Computed properties of VMoC (R3m)

VMoC was derived from WMoC (R3m; itself made from Mo2N by substitution) by replacing W by V.

Method
Structure relaxed by PBEsol in a DFT program. Relaxed separately: the machine-learned potential MACE-MPA-0.

Computing times, on virtual CPUs of a shared Intel Xeon (Granite Rapids) server
Method | k-points | One run
PBEsol | 14×14×14 | 38 s on 1 CPU
r2SCAN | 14×14×14 | 57 s on 1 CPU
MACE-MPA-0 | n/a | under 1 s on 1 CPU
One run is the wall time to compute the 3-atom cell from scratch, at fixed geometry with those k-points, plus any analysis of its bands, orbitals and charges, which differs between methods.

PBEsol: This metal's shear constants change too much with the k-mesh or smearing to give. The formation energy's elemental references include diamond-cubic C. The plasma energy is the unscreened one, from the bands' slopes on the Fermi surface, which was sampled on a fine grid of its own, and not on the k-mesh. It is not the plasmon's energy, which is shifted by transitions between bands. Among metals that have been measured, Drude fits to optical data mostly come within 10% of such values for simple and noble metals. They are up to about 40% lower for transition metals and their compounds, and lower still for strongly correlated ones. The mean over directions is a root mean square. The product ρλ of resistivity and mean free path follows from the Fermi surface alone, which was sampled on a fine grid of its own, and not on the k-mesh. It assumes one mean free path λ for all electrons, and gives neither ρ nor λ by itself. The smaller it is, the less resistivity a thin film's or wire's surfaces add. As a guide to real films it is rough: among metals that have been measured, fits to resistivity against thickness match it for some, and are larger for most, at times tenfold. The mean over directions is a harmonic one.

Structure
The crystal is trigonal (R3m). Its primitive cell in POSCAR format:
VMoC
1.0
-2.9296 0 0
1.4648 -2.5371 0
1.4648 0.8457 4.6334
C Mo V
1 1 1
Direct
0.0076 0.0038 0.0113
0.4967 0.2484 0.7451
0.4957 0.7479 0.2436

Properties
Property | PBEsol | MACE-MPA-0
Formation energy (eV/atom) | −0.298 | −0.285
Volume per atom (Å³) | 11.48 | 11.63
Drude plasma energy (mean over directions), in eV | 5.05 | n/a
Resistivity times mean free path, ρλ (mean over directions), in 10⁻¹⁶ Ω m² | 7.95 | n/a

It has no band gap in PBEsol, and the states at the Fermi level are mainly V d and Mo d.

Stability
At 0 K, MACE-MPA-0 finds no imaginary vibration in a supercell of 24 atoms.